Relaxed structures: Mo3CrN4

Films of Mo3CrN4 with (10-10) faces were cut to different thicknesses. Each has the bulk's composition, and bare surfaces. The in-plane lattice was held at the bulk's, and all atoms relaxed.

The (10-10) surface of Mo3CrN4 (P-3m1), 4.9 Å film, relaxed in PBEsol (doubtful):
16
Lattice="2.81 0 0 0 10.9626 0 0 0 17.0571" pbc="T T F"
N 0 0.978 6.473
N 0 3.914 6.484
Mo 1.405 2.46 6.893
Mo 1.405 10.745 7.441
Cr 1.405 4.863 7.533
N 0 6.304 7.625
Mo 1.405 7.812 7.926
N 0 9.353 8.167
N 1.405 1.61 8.891
Mo 0 3.151 9.131
N 1.405 4.659 9.432
Cr 0 6.099 9.524
Mo 0 0.218 9.616
Mo 0 8.503 10.164
N 1.405 7.049 10.573
N 1.405 9.985 10.584

The (10-10) surface of Mo3CrN4 (P-3m1), 7.3 Å film, relaxed in PBEsol (doubtful):
24
Lattice="2.81 0 0 0 10.9626 0 0 0 19.4913" pbc="T T F"
N 0 1.449 6.607
N 0 4.258 6.713
Mo 1.405 2.84 7.288
Mo 1.405 0.111 7.381
Mo 1.405 8.146 7.384
Cr 1.405 5.375 7.515
N 0 6.734 8.021
N 0 9.558 7.991
N 1.405 1.476 8.966
N 1.405 4.173 9.001
Mo 0 0 9.746
Cr 0 5.481 9.746
Mo 0 8.147 9.687
Mo 0 2.816 9.805
N 1.405 6.79 10.49
N 1.405 9.487 10.526
N 0 1.405 11.5
N 0 4.228 11.47
Cr 1.405 5.587 11.977
Mo 1.405 2.816 12.107
Mo 1.405 10.852 12.111
Mo 1.405 8.123 12.203
N 0 6.704 12.778
N 0 9.513 12.884

The (10-10) surface of Mo3CrN4 (P-3m1), 9.7 Å film, relaxed in PBEsol (doubtful):
32
Lattice="2.81 0 0 0 10.9626 0 0 0 21.9255" pbc="T T F"
N 0 1.459 6.6
N 0 4.233 6.7
Mo 1.405 2.845 7.277
Mo 1.405 0.105 7.393
Mo 1.405 8.142 7.411
Cr 1.405 5.398 7.546
N 0 6.725 8.02
N 0 9.565 7.98
N 1.405 1.491 8.949
N 1.405 4.176 8.991
Mo 0 0.003 9.666
Cr 0 5.49 9.669
Mo 0 8.147 9.699
Mo 0 2.83 9.781
N 1.405 6.749 10.529
N 1.405 9.541 10.536
N 0 1.421 11.39
N 0 4.214 11.396
Mo 1.405 8.132 12.144
Mo 1.405 2.816 12.227
Cr 1.405 5.472 12.257
Mo 1.405 10.96 12.259
N 0 6.787 12.935
N 0 9.471 12.976
N 1.405 1.398 13.946
N 1.405 4.238 13.906
Cr 0 5.565 14.38
Mo 0 2.82 14.514
Mo 0 10.857 14.532
Mo 0 8.117 14.649
N 1.405 6.729 15.225
N 1.405 9.504 15.326

The (10-10) surface of Mo3CrN4 (P-3m1), 12.2 Å film, relaxed in PBEsol (doubtful):
40
Lattice="2.81 0 0 0 10.9626 0 0 0 24.3597" pbc="T T F"
N 0 1.459 6.59
N 0 4.242 6.691
Mo 1.405 2.843 7.272
Mo 1.405 0.103 7.38
Mo 1.405 8.145 7.413
Cr 1.405 5.391 7.533
N 0 6.726 8.008
N 0 9.565 7.988
N 1.405 1.48 8.946
N 1.405 4.178 8.983
Cr 0 5.482 9.711
Mo 0 8.133 9.71
Mo 0 10.954 9.695
Mo 0 2.829 9.766
N 1.405 6.747 10.532
N 1.405 9.508 10.534
N 0 1.46 11.38
N 0 4.223 11.368
Mo 1.405 0 12.18
Mo 1.405 2.841 12.2
Cr 1.405 5.481 12.18
Mo 1.405 8.121 12.16
N 0 6.74 12.991
N 0 9.503 12.979
N 1.405 1.454 13.826
N 1.405 4.215 13.827
Mo 0 2.829 14.649
Cr 0 5.481 14.649
Mo 0 8.134 14.594
Mo 0 0.008 14.664
N 1.405 6.785 15.377
N 1.405 9.482 15.414
N 0 1.398 16.372
N 0 4.237 16.352
Cr 1.405 5.572 16.826
Mo 1.405 2.817 16.947
Mo 1.405 10.859 16.98
Mo 1.405 8.119 17.088
N 0 6.721 17.668
N 0 9.504 17.769
